Relaxed structures: RuIrCo4

Films of RuIrCo4 with (010) faces were cut to different thicknesses. Each has the bulk's composition, and bare surfaces. Indices refer to the conventional cell of the ordered crystal (Amm2). The in-plane lattice was held at the bulk's, and all atoms relaxed.

The (010) surface of RuIrCo4 (Amm2), 3.9 Å film, spin-polarized, relaxed in PBEsol:
18
Lattice="13.1649 0 0 0 4.0876 0 0 0 15.5954" pbc="T T F"
Ir 3.732 0 6.501
Co 5.148 2.044 6.637
Ru 9.407 2.044 6.566
Co 7.99 0 6.658
Co 12.579 0 6.66
Co 0.629 2.044 6.654
Co 1.515 0 7.798
Co 5.896 0 7.798
Ir 10.349 0 7.798
Ru 2.834 2.044 7.798
Co 7.227 2.044 7.798
Co 11.694 2.044 7.798
Co 7.99 0 8.938
Co 12.579 0 8.936
Co 0.629 2.044 8.941
Co 5.148 2.044 8.959
Ru 9.407 2.044 9.029
Ir 3.732 0 9.094

The (010) surface of RuIrCo4 (Amm2), 5.2 Å film, spin-polarized, relaxed in PBEsol:
24
Lattice="13.1649 0 0 0 4.0876 0 0 0 16.8931" pbc="T T F"
Ru 9.358 2.044 6.525
Ir 3.784 0 6.59
Co 7.953 0 6.723
Co 12.572 0 6.682
Co 0.657 2.044 6.706
Co 5.163 2.044 6.71
Ir 10.294 0 7.661
Co 11.721 2.044 7.707
Co 1.473 0 7.752
Co 5.906 0 7.843
Ru 2.871 2.044 7.805
Co 7.237 2.044 7.818
Co 8.055 0 9.142
Co 12.488 0 9.051
Co 0.654 2.044 9.075
Ru 9.454 2.044 9.088
Ir 3.711 0 9.233
Co 5.139 2.044 9.186
Co 1.371 0 10.17
Co 5.99 0 10.211
Co 7.239 2.044 10.187
Co 11.746 2.044 10.183
Ir 10.366 0 10.303
Ru 2.776 2.044 10.368

The (010) surface of RuIrCo4 (Amm2), 6.5 Å film, spin-polarized, relaxed in PBEsol:
30
Lattice="13.1649 0 0 0 4.0876 0 0 0 18.1909" pbc="T T F"
Ir 3.743 0 6.537
Ru 9.398 2.044 6.511
Co 7.984 0 6.699
Co 12.556 0 6.707
Co 0.621 2.044 6.7
Co 5.178 2.044 6.683
Ir 10.308 0 7.734
Co 1.445 0 7.793
Co 5.915 0 7.812
Ru 2.833 2.044 7.762
Co 7.269 2.044 7.814
Co 11.733 2.044 7.785
Ir 3.705 0 9.095
Co 7.959 0 9.095
Co 12.485 0 9.095
Co 0.675 2.044 9.095
Co 5.212 2.044 9.095
Ru 9.47 2.044 9.095
Co 1.445 0 10.398
Co 5.915 0 10.379
Ru 2.833 2.044 10.428
Co 7.269 2.044 10.377
Co 11.733 2.044 10.406
Ir 10.308 0 10.457
Co 7.984 0 11.491
Co 12.556 0 11.484
Co 0.621 2.044 11.491
Co 5.178 2.044 11.508
Ir 3.743 0 11.654
Ru 9.398 2.044 11.679

The (010) surface of RuIrCo4 (Amm2), 7.8 Å film, spin-polarized, relaxed in PBEsol:
36
Lattice="13.1649 0 0 0 4.0876 0 0 0 19.4886" pbc="T T F"
Ir 3.771 0 6.538
Ru 9.362 2.044 6.517
Co 7.951 0 6.728
Co 12.554 0 6.702
Co 0.638 2.044 6.701
Co 5.201 2.044 6.71
Ir 10.302 0 7.728
Co 1.447 0 7.789
Ru 2.853 2.044 7.759
Co 11.741 2.044 7.772
Co 5.909 0 7.864
Co 7.257 2.044 7.852
Ir 3.7 0 9.104
Co 7.959 0 9.143
Co 12.484 0 9.084
Co 0.694 2.044 9.094
Ru 9.455 2.044 9.062
Co 5.206 2.044 9.155
Co 1.376 0 10.345
Co 11.788 2.044 10.334
Co 5.901 0 10.404
Ir 10.283 0 10.384
Ru 2.873 2.044 10.427
Co 7.277 2.044 10.395
Co 12.492 0 11.625
Co 0.675 2.044 11.636
Co 8.029 0 11.699
Co 5.158 2.044 11.717
Ru 9.436 2.044 11.729
Ir 3.719 0 11.761
Co 1.368 0 12.76
Co 5.971 0 12.787
Co 7.221 2.044 12.788
Co 11.783 2.044 12.779
Ir 10.354 0 12.951
Ru 2.78 2.044 12.971
